Relaxed structures: HfAuIn

In HfAuIn, one Au atom in 12 was replaced by Ni, Cu or Ag. All runs used one cell of 36 atoms, in which the atoms and the lattice relaxed.

Ni substituting for Au in HfAuIn (P-6m2), 1 in 12, relaxed in r2SCAN (doubtful: the cells may differ in a second way, such as a distortion that only some of them made, so their differences needn't come from the stated change):
{"group": "P-6m2", "cell": {"a": 9.275, "c": 9.609}, "sites": [["Au", "2g", 0, 0, 0.2843], ["Au", "3j", 0.0061, 0.5031, 0], ["Au", "6n", 0.0017, 0.5008, 0.3041], ["Hf", "1d", "1/3", "2/3", 0.5], ["Hf", "2h", "1/3", "2/3", 0.1678], ["Hf", "3k", 0.3336, 0.1668, 0.5], ["Hf", "6n", 0.333, 0.1665, 0.1684], ["In", "1e", "2/3", "1/3", 0], ["In", "2i", "2/3", "1/3", 0.3424], ["In", "3j", 0.159, 0.3179, 0], ["In", "6n", 0.1656, 0.3311, 0.3444], ["Ni", "1a", 0, 0, 0]]}

Ni substituting for Au in HfAuIn (P-6m2), 1 in 12, relaxed in PBEsol:
{"group": "P-6m2", "cell": {"a": 9.27, "c": 9.353}, "sites": [["Au", "2g", 0, 0, 0.2974], ["Au", "3j", 0.0053, 0.5026, 0], ["Au", "6n", 0.0006, 0.5003, 0.329], ["Hf", "1d", "1/3", "2/3", 0.5], ["Hf", "2h", "1/3", "2/3", 0.1639], ["Hf", "3k", 0.3282, 0.1641, 0.5], ["Hf", "6n", 0.3333, 0.1666, 0.1661], ["In", "1e", "2/3", "1/3", 0], ["In", "2i", "2/3", "1/3", 0.3363], ["In", "3j", 0.1593, 0.3186, 0], ["In", "6n", 0.1661, 0.3321, 0.3372], ["Ni", "1a", 0, 0, 0]]}

Ni substituting for Au in HfAuIn (P-6m2), 1 in 12, relaxed in r2SCAN+rVV10 (doubtful: the cells may differ in a second way, such as a distortion that only some of them made, so their differences needn't come from the stated change):
{"group": "P-6m2", "cell": {"a": 9.243, "c": 9.541}, "sites": [["Au", "2g", 0, 0, 0.2865], ["Au", "3j", 0.0058, 0.5029, 0], ["Au", "6n", 0.0015, 0.5008, 0.3058], ["Hf", "1d", "1/3", "2/3", 0.5], ["Hf", "2h", "1/3", "2/3", 0.1673], ["Hf", "3k", 0.3329, 0.1664, 0.5], ["Hf", "6n", 0.3331, 0.1665, 0.1681], ["In", "1e", "2/3", "1/3", 0], ["In", "2i", "2/3", "1/3", 0.3424], ["In", "3j", 0.159, 0.3181, 0], ["In", "6n", 0.1657, 0.3313, 0.3437], ["Ni", "1a", 0, 0, 0]]}

Cu substituting for Au in HfAuIn (P-6m2), 1 in 12, relaxed in r2SCAN:
{"group": "P-6m2", "cell": {"a": 9.33, "c": 9.473}, "sites": [["Au", "2i", "2/3", "1/3", 0.2967], ["Au", "3j", 0.1642, 0.3284, 0], ["Au", "6n", 0.1661, 0.3321, 0.3219], ["Cu", "1e", "2/3", "1/3", 0], ["Hf", "1b", 0, 0, 0.5], ["Hf", "2g", 0, 0, 0.1654], ["Hf", "3k", 0.5007, 0.0014, 0.5], ["Hf", "6n", 0.0018, 0.5009, 0.1679], ["In", "1c", "1/3", "2/3", 0], ["In", "2h", "1/3", "2/3", 0.3384], ["In", "3j", 0.3461, 0.1731, 0], ["In", "6n", 0.3353, 0.1676, 0.339]]}

Cu substituting for Au in HfAuIn (P-6m2), 1 in 12, relaxed in PBEsol:
{"group": "P-6m2", "cell": {"a": 9.285, "c": 9.344}, "sites": [["Au", "2i", "2/3", "1/3", 0.3038], ["Au", "3j", 0.1644, 0.3287, 0], ["Au", "6n", 0.1662, 0.3325, 0.3282], ["Cu", "1e", "2/3", "1/3", 0], ["Hf", "1b", 0, 0, 0.5], ["Hf", "2g", 0, 0, 0.1646], ["Hf", "3k", 0.5013, 0.0025, 0.5], ["Hf", "6n", 0.0019, 0.5009, 0.1674], ["In", "1c", "1/3", "2/3", 0], ["In", "2h", "1/3", "2/3", 0.3367], ["In", "3j", 0.3462, 0.1731, 0], ["In", "6n", 0.3347, 0.1673, 0.3368]]}

Cu substituting for Au in HfAuIn (P-6m2), 1 in 12, relaxed in r2SCAN+rVV10:
{"group": "P-6m2", "cell": {"a": 9.298, "c": 9.402}, "sites": [["Au", "2i", "2/3", "1/3", 0.3018], ["Au", "3j", 0.1643, 0.3287, 0], ["Au", "6n", 0.1662, 0.3324, 0.3268], ["Cu", "1e", "2/3", "1/3", 0], ["Hf", "1b", 0, 0, 0.5], ["Hf", "2g", 0, 0, 0.1648], ["Hf", "3k", 0.5012, 0.0025, 0.5], ["Hf", "6n", 0.0018, 0.5009, 0.1675], ["In", "1c", "1/3", "2/3", 0], ["In", "2h", "1/3", "2/3", 0.3372], ["In", "3j", 0.346, 0.173, 0], ["In", "6n", 0.3348, 0.1674, 0.3373]]}

Ag substituting for Au in HfAuIn (P-6m2), 1 in 12, relaxed in r2SCAN:
{"group": "P-6m2", "cell": {"a": 9.373, "c": 9.437}, "sites": [["Ag", "1a", 0, 0, 0], ["Au", "2g", 0, 0, 0.3316], ["Au", "3j", 0.0013, 0.5007, 0], ["Au", "6n", 0.0006, 0.5003, 0.3342], ["Hf", "1d", "1/3", "2/3", 0.5], ["Hf", "2h", "1/3", "2/3", 0.1657], ["Hf", "3k", 0.3329, 0.1665, 0.5], ["Hf", "6n", 0.3366, 0.1683, 0.1672], ["In", "1e", "2/3", "1/3", 0], ["In", "2i", "2/3", "1/3", 0.3344], ["In", "3j", 0.1652, 0.3305, 0], ["In", "6n", 0.1663, 0.3327, 0.3323]]}

Ag substituting for Au in HfAuIn (P-6m2), 1 in 12, relaxed in PBEsol:
{"group": "P-6m2", "cell": {"a": 9.322, "c": 9.325}, "sites": [["Ag", "1a", 0, 0, 0], ["Au", "2g", 0, 0, 0.3327], ["Au", "3j", 0.0013, 0.5006, 0], ["Au", "6n", 0.0005, 0.5003, 0.3341], ["Hf", "1d", "1/3", "2/3", 0.5], ["Hf", "2h", "1/3", "2/3", 0.1657], ["Hf", "3k", 0.3332, 0.1666, 0.5], ["Hf", "6n", 0.3362, 0.1681, 0.1671], ["In", "1e", "2/3", "1/3", 0], ["In", "2i", "2/3", "1/3", 0.3341], ["In", "3j", 0.1652, 0.3304, 0], ["In", "6n", 0.1664, 0.3328, 0.3324]]}

Ag substituting for Au in HfAuIn (P-6m2), 1 in 12, relaxed in r2SCAN+rVV10:
{"group": "P-6m2", "cell": {"a": 9.336, "c": 9.382}, "sites": [["Ag", "1a", 0, 0, 0], ["Au", "2g", 0, 0, 0.3316], ["Au", "3j", 0.0013, 0.5006, 0], ["Au", "6n", 0.0006, 0.5003, 0.3341], ["Hf", "1d", "1/3", "2/3", 0.5], ["Hf", "2h", "1/3", "2/3", 0.1657], ["Hf", "3k", 0.3329, 0.1664, 0.5], ["Hf", "6n", 0.3365, 0.1682, 0.1672], ["In", "1e", "2/3", "1/3", 0], ["In", "2i", "2/3", "1/3", 0.3344], ["In", "3j", 0.1652, 0.3304, 0], ["In", "6n", 0.1664, 0.3327, 0.3324]]}
